Relaxed structures: V2O5

In V2O5, a fraction x of the V atoms was replaced by Nb. Every composition used one cell of 14 atoms with 4 of these sites, and the atoms and the lattice relaxed.

V2O5 (Cc), relaxed in PBEsol:
{"group": "Cc", "cell": {"a": 7.405, "b": 7.485, "c": 8.961, "beta": 91.18}, "sites": [["O", "4a", 0.1181, 0.1084, 0.6699], ["O", "4a", 0.1592, 0.1484, 0.9518], ["O", "4a", 0.3533, 0.35, 0.6288], ["O", "4a", 0.4005, 0.3837, 0.9136], ["O", "4a", 0.4551, 0.0576, 0.7896], ["V", "4a", 0.0075, 0.0177, 0.0404], ["V", "4a", 0.3046, 0.2054, 0.7898]]}

V2O5 (Cc), relaxed in HSE06:
{"group": "Cc", "cell": {"a": 7.416, "b": 7.46, "c": 8.95, "beta": 91.23}, "sites": [["O", "4a", 0.1211, 0.1103, 0.6664], ["O", "4a", 0.1557, 0.1455, 0.9491], ["O", "4a", 0.3586, 0.3512, 0.6308], ["O", "4a", 0.3969, 0.3829, 0.9164], ["O", "4a", 0.4527, 0.059, 0.7914], ["V", "4a", 0.0081, 0.0159, 0.0401], ["V", "4a", 0.3053, 0.2054, 0.7899]]}

V2O5 (Cc), relaxed in HSE03:
{"group": "Cc", "cell": {"a": 7.421, "b": 7.463, "c": 8.957, "beta": 91.21}, "sites": [["O", "4a", 0.1215, 0.1106, 0.666], ["O", "4a", 0.1554, 0.1452, 0.9487], ["O", "4a", 0.359, 0.3514, 0.6312], ["O", "4a", 0.3965, 0.3826, 0.9167], ["O", "4a", 0.4527, 0.059, 0.7915], ["V", "4a", 0.0081, 0.0156, 0.0401], ["V", "4a", 0.3052, 0.2053, 0.7899]]}

NbV3O10 (P1), relaxed in PBEsol:
14
Lattice="-3.8108 3.7789 -0.0221 3.8306 3.7988 0.0472 -0.0837 -0.2117 -9.1339" pbc="T T T"
O -2.631 4.753 -8.543
O 2.729 2.911 -8.285
V 1.512 2.13 -7.102
O 0.335 3.171 -7.082
O 0.839 0.748 -5.987
O 2.653 2.607 -5.734
V 3.65 3.716 -4.874
O -1.178 1.059 -4.132
O 0.782 6.642 -3.767
O -0.589 3.441 -2.87
V -1.605 2.248 -2.759
O -0.697 1.053 -1.633
O 1.189 6.375 -1.221
Nb -3.64 3.859 -0.384

NbV3O10 (P1), relaxed in HSE06:
14
Lattice="-3.8043 3.7924 -0.0272 3.8212 3.8093 0.0352 -0.0752 -0.1918 -9.1384" pbc="T T T"
O -2.682 4.747 -8.49
O 2.698 2.878 -8.355
V 1.518 2.162 -7.109
O 0.369 3.196 -7.091
O 0.859 0.813 -5.928
O 2.694 2.666 -5.79
V 3.669 3.746 -4.885
O 2.656 4.837 -4.067
O 0.8 6.653 -3.821
O -0.573 3.417 -2.906
V -1.591 2.261 -2.773
O -0.722 1.092 -1.596
O -2.643 2.656 -1.312
Nb -3.665 3.875 -0.389

NbV3O10 (P1), relaxed in HSE03:
14
Lattice="-3.8048 3.7944 -0.0283 3.8224 3.812 0.0324 -0.0732 -0.1872 -9.1466" pbc="T T T"
O -2.694 4.743 -8.486
O 2.688 2.874 -8.38
V 1.52 2.167 -7.117
O 0.369 3.201 -7.096
O 0.874 0.828 -5.919
O 2.708 2.682 -5.811
V 3.678 3.755 -4.892
O 2.659 4.839 -4.071
O 0.802 6.655 -3.83
O -0.572 3.421 -2.911
V -1.591 2.264 -2.777
O -0.721 1.097 -1.596
O -2.644 2.66 -1.317
Nb -3.672 3.873 -0.392

NbVO5 (Ama2), relaxed in HSE06:
{"group": "Ama2", "cell": {"a": 9.425, "b": 7.715, "c": 7.732}, "sites": [["Nb", "4b", 0.25, 0.2037, 0.3037], ["O", "4b", 0.25, 0.0486, 0.4573], ["O", "8c", 0.1036, 0.3716, 0.382], ["O", "8c", 0.105, 0.1234, 0.1333], ["V", "4a", 0, 0, 0.0068]]}

NbVO5 (Ama2), relaxed in HSE03:
{"group": "Ama2", "cell": {"a": 9.429, "b": 7.717, "c": 7.735}, "sites": [["Nb", "4b", 0.25, 0.2037, 0.3037], ["O", "4b", 0.25, 0.0485, 0.4573], ["O", "8c", 0.1036, 0.3715, 0.382], ["O", "8c", 0.105, 0.1234, 0.1333], ["V", "4a", 0, 0, 0.0067]]}

Nb3VO10 (P1), relaxed in PBEsol:
14
Lattice="-3.9456 3.9569 -0.0492 3.947 3.9584 -0.0382 -0.0132 -0.0846 -9.6149" pbc="T T T"
O 0.977 0.983 -9.055
O 2.946 2.967 -9.043
Nb 1.603 2.332 -7.714
O 0.391 3.531 -7.735
O 0.985 1.042 -6.329
O 2.844 2.921 -6.285
Nb 0.004 -0.01 -5.199
O -2.84 2.915 -4.199
O -0.972 1.048 -4.07
Nb -1.617 2.376 -2.734
O -0.409 3.579 -2.732
O -2.98 3.047 -1.442
O -1.009 1.067 -1.347
V -0.01 0.072 -0.392

Nb3VO10 (P1), relaxed in r2SCAN (doubtful: the cells may differ in a second way, such as a distortion that only some of them made, so their differences needn't come from the stated change):
14
Lattice="-3.8982 3.8943 -0.1245 3.9034 3.9013 0.0427 -0.2036 -0.0886 -9.4823" pbc="T T T"
O 0.928 1.133 -9.099
O 2.891 3.068 -8.667
Nb 1.419 2.31 -7.544
O 0.223 3.523 -7.535
O 0.657 0.852 -6.417
O 2.528 2.679 -5.934
Nb -0.101 7.603 -5.206
O -2.736 2.681 -4.383
O -0.868 0.868 -3.843
Nb -1.637 2.352 -2.759
O -0.441 3.566 -2.791
O -3.115 3.135 -1.661
O -1.152 1.215 -1.172
V -0.012 0.224 -0.388

Nb3VO10 (P1), relaxed in HSE06:
14
Lattice="-3.9329 3.9413 -0.0627 3.9347 3.9436 -0.0212 -0.0504 -0.0882 -9.5756" pbc="T T T"
O 0.967 1.006 -9.059
O 2.941 2.991 -8.957
Nb 1.565 2.325 -7.671
O 0.37 3.516 -7.687
O 0.911 0.999 -6.34
O 2.78 2.871 -6.204
Nb -3.954 3.895 -5.239
O -2.819 2.875 -4.227
O -0.952 1.007 -4.019
Nb -1.619 2.37 -2.733
O -0.424 3.561 -2.739
O -3.008 3.068 -1.479
O -1.032 1.091 -1.304
V -0.008 0.104 -0.391

Nb3VO10 (P1), relaxed in HSE03:
14
Lattice="-3.9345 3.9431 -0.0615 3.9363 3.9452 -0.0227 -0.0472 -0.0879 -9.5814" pbc="T T T"
O 0.967 1.003 -9.059
O 2.941 2.988 -8.968
Nb 1.569 2.326 -7.676
O 0.372 3.517 -7.692
O 0.919 1.004 -6.339
O 2.788 2.877 -6.214
Nb -3.953 3.9 -5.241
O -2.823 2.88 -4.224
O -0.955 1.011 -4.026
Nb -1.619 2.371 -2.734
O -0.423 3.563 -2.74
O -3.005 3.067 -1.474
O -1.029 1.088 -1.309
V -0.008 0.101 -0.391

Nb2O5 (Ama2), relaxed in PBEsol:
{"group": "Ama2", "cell": {"a": 9.791, "b": 8.039, "c": 8.077}, "sites": [["Nb", "4a", 0, 0, 0.0075], ["Nb", "4b", 0.25, 0.2045, 0.303], ["O", "4b", 0.25, 0.0535, 0.4515], ["O", "8c", 0.109, 0.3656, 0.3787], ["O", "8c", 0.1106, 0.1277, 0.1395]]}

Nb2O5 (Ama2), relaxed in r2SCAN (doubtful: the cells may differ in a second way, such as a distortion that only some of them made, so their differences needn't come from the stated change):
{"group": "Ama2", "cell": {"a": 9.813, "b": 8.041, "c": 8.084}, "sites": [["Nb", "4a", 0, 0, 0.0073], ["Nb", "4b", 0.25, 0.2036, 0.3035], ["O", "4b", 0.25, 0.0528, 0.4516], ["O", "8c", 0.1091, 0.3656, 0.3787], ["O", "8c", 0.1106, 0.1276, 0.1393]]}

Nb2O5 (Ama2), relaxed in HSE06:
{"group": "Ama2", "cell": {"a": 9.77, "b": 8.037, "c": 8.046}, "sites": [["Nb", "4a", 0, 0, 0.0073], ["Nb", "4b", 0.25, 0.2043, 0.3034], ["O", "4b", 0.25, 0.0554, 0.4515], ["O", "8c", 0.1089, 0.3661, 0.3788], ["O", "8c", 0.1105, 0.1269, 0.1393]]}

Nb2O5 (Ama2), relaxed in HSE03:
{"group": "Ama2", "cell": {"a": 9.774, "b": 8.039, "c": 8.049}, "sites": [["Nb", "4a", 0, 0, 0.0073], ["Nb", "4b", 0.25, 0.2043, 0.3034], ["O", "4b", 0.25, 0.0553, 0.4515], ["O", "8c", 0.1089, 0.3661, 0.3788], ["O", "8c", 0.1105, 0.1269, 0.1393]]}
